Relaxed structures: MoCo3

The amount of Fe in MoCo3 was varied, by putting it in place of one Co atom (site 1 of 2) in cells of 32, 20 and 8 atoms. In each cell the atoms and the lattice relaxed.

Fe substituting for Co (site 1 of 2) in MoCo3 (I4/mmm), 4.17% Fe, spin-polarized, relaxed in r2SCAN:
{"group": "I4/mmm", "cell": {"a": 7.219, "c": 14.146}, "sites": [["Co", "2a", 0, 0, 0], ["Co", "4c", 0, 0.5, 0], ["Co", "8f", 0.25, 0.25, 0.25], ["Co", "16n", 0, 0.2485, 0.1255], ["Co", "16n", 0, 0.2527, 0.3755], ["Fe", "2b", 0, 0, 0.5], ["Mo", "4d", 0, 0.5, 0.25], ["Mo", "4e", 0, 0, 0.2515], ["Mo", "8h", 0.2465, 0.2465, 0]]}

Fe substituting for Co (site 1 of 2) in MoCo3 (I4/mmm), 4.17% Fe, spin-polarized, relaxed in PBEsol:
{"group": "I4/mmm", "cell": {"a": 7.117, "c": 14.205}, "sites": [["Co", "2a", 0, 0, 0], ["Co", "4c", 0, 0.5, 0], ["Co", "8f", 0.25, 0.25, 0.25], ["Co", "16n", 0, 0.2498, 0.1252], ["Co", "16n", 0, 0.2507, 0.3749], ["Fe", "2b", 0, 0, 0.5], ["Mo", "4d", 0, 0.5, 0.25], ["Mo", "4e", 0, 0, 0.2506], ["Mo", "8h", 0.2495, 0.2495, 0]]}

Fe substituting for Co (site 1 of 2) in MoCo3 (I4/mmm), 6.67% Fe, spin-polarized, relaxed in r2SCAN:
{"group": "I4/m", "cell": {"a": 8.083, "c": 7.068}, "sites": [["Co", "4d", 0, 0.5, 0.25], ["Co", "8h", 0.1023, 0.7009, 0], ["Co", "16i", 0.0995, 0.2016, 0.2499], ["Fe", "2b", 0, 0, 0.5], ["Mo", "2a", 0, 0, 0], ["Mo", "8h", 0.1006, 0.696, 0.5]]}

Fe substituting for Co (site 1 of 2) in MoCo3 (I4/mmm), 6.67% Fe, spin-polarized, relaxed in PBEsol:
{"group": "I4/m", "cell": {"a": 7.96, "c": 7.1}, "sites": [["Co", "4d", 0, 0.5, 0.25], ["Co", "8h", 0.1005, 0.7003, 0], ["Co", "16i", 0.1001, 0.2003, 0.2498], ["Fe", "2b", 0, 0, 0.5], ["Mo", "2a", 0, 0, 0], ["Mo", "8h", 0.1002, 0.6994, 0.5]]}

Fe substituting for Co (site 1 of 2) in MoCo3 (I4/mmm), 16.7% Fe, spin-polarized, relaxed in r2SCAN:
8
Lattice="-1.8186 1.8186 -3.5155 1.8186 -1.8186 -3.5155 -3.6393 -3.6393 0" pbc="T T T"
Mo -1.82 -1.82 -3.516
Fe 0 0 -3.516
Co -1.811 -3.63 -1.758
Co -3.63 -1.811 -1.758
Co -0.01 -1.828 -1.758
Co -1.828 -0.01 -1.758
Co -1.82 -1.82 0
Mo 0 0 0

Fe substituting for Co (site 1 of 2) in MoCo3 (I4/mmm), 16.7% Fe, spin-polarized, relaxed in PBEsol:
8
Lattice="-1.7862 1.7862 -3.5395 1.7862 -1.7862 -3.5395 -3.5753 -3.5753 0" pbc="T T T"
Mo -1.788 -1.788 -3.54
Fe 0 0 -3.54
Co -1.784 -3.57 -1.77
Co -3.57 -1.784 -1.77
Co -0.005 -1.791 -1.77
Co -1.791 -0.005 -1.77
Co -1.788 -1.788 0
Mo 0 0 0
